Relaxed structures: NbWS3Se

In a sheet of NbWS3Se, every Nb atom was replaced by Mo, Sn or Re. Each began in the structure of NbWS3Se, and the atoms and the in-plane lattice relaxed within its symmetry.

A sheet of MoWS3Se, relaxed in PBEsol (VASP):
6
Lattice="0 -5.4949 0 3.1739 0 0 0 0 16.2482" pbc="T T F"
Se 1.587 -0.943 6.501
S 0 -3.692 6.672
W 1.587 -2.786 8.222
Mo 0 -0.02 8.218
S 0 -3.691 9.782
S 1.587 -0.946 9.751

A sheet of SnWS3Se, relaxed in PBEsol (VASP):
6
Lattice="0 -6.4549 0 3.2556 0 0 0 0 16.2748" pbc="T T F"
Se 1.628 -1.397 6.484
S 0 -4.145 6.728
W 1.628 -3.224 8.243
Sn 0 -6.352 8.269
S 1.628 -1.393 9.726
S 0 -4.132 9.778

A sheet of ReWS3Se, relaxed in PBEsol (VASP):
6
Lattice="0 -5.5309 0 3.12 0 0 0 0 16.2349" pbc="T T F"
Se 1.56 -0.972 6.542
S 0 -3.706 6.583
Re 0 -5.416 8.221
W 1.56 -2.922 8.221
S 1.56 -0.962 9.677
S 0 -3.709 9.861

A sheet of ReWS3Se, held on the lattice of NbWS3Se, relaxed in PBEsol (VASP):
6
Lattice="0 -5.6555 0 3.2609 0 0 0 0 16.3258" pbc="T T F"
Se 1.63 -0.982 6.626
S 0 -3.795 6.689
Re 0 -5.571 8.247
W 1.63 -2.973 8.248
S 1.63 -0.971 9.659
S 0 -3.794 9.817
